Crystal record: In4AlP3Bi2 (I-4m2)

This crystal was modelled from In4AlP3Sb2 (I-4m2; itself made from InP by substitution) by replacing Sb by Bi.

Method
The geometry is from r2SCAN (VASP, 450 eV cutoff) under symmetry constraints. Values from PBEsol (VASP) and the machine-learned potential MACE-MPA-0 follow a separate relaxation.

Computing times, on virtual CPUs of a shared Intel Xeon server
Method | k-points | One run
r2SCAN (VASP) | 5×5×5 | 5.5 min on 1 CPU
PBEsol (VASP) | 5×5×5 | 2.4 min on 1 CPU
HSE06 (VASP) | 3×3×3 | 2.6 min on 16 CPUs
r2SCANh (VASP) | 3×3×3 | 2.7 min on 16 CPUs
MACE-MPA-0 | n/a | under 1 s on 1 CPU
One run is the wall time to compute the 10-atom cell from scratch, at fixed geometry with those k-points, plus any analysis of its bands, orbitals and charges, which differs between methods.

The formation energy's elemental references include orthorhombic P.

Structure
The crystal is tetragonal (I-4m2). Its primitive cell in extended XYZ format, in Å:
10
Lattice="0 -4.3635 0 -4.3635 0 0 2.1818 -2.1818 -15.3437" pbc="T T T"
Al 0 0 0
P 0 -2.182 -4.865
P -2.182 -4.364 -7.672
P 0 -2.182 -10.479
In 0 -4.364 -11.89
In -2.182 -2.182 -3.454
In 0 -4.364 -6.273
In -2.182 -2.182 -9.071
Bi -2.182 -4.364 -1.61
Bi -2.182 -4.364 -13.733

Properties
Formation energy (eV/atom): r2SCAN gives −0.185, PBEsol gives −0.038, MACE-MPA-0 gives −0.098
Volume per atom (Å³): r2SCAN gives 29.22, PBEsol gives 28.86, MACE-MPA-0 gives 30.04
Bulk modulus (GPa): r2SCAN gives 54, PBEsol gives 53, MACE-MPA-0 gives 55
Shear modulus (GPa): r2SCAN gives 27, PBEsol gives 23, MACE-MPA-0 gives 21
Debye temperature from elasticity (K): r2SCAN gives 233, PBEsol gives 217, MACE-MPA-0 gives 207

It has no band gap in r2SCAN. VdW-DF2 in the program VASP disagrees on the volume per atom, giving 32.75 Å³.

Stability
At 0 K, PBEsol finds no imaginary vibration at the zone centre.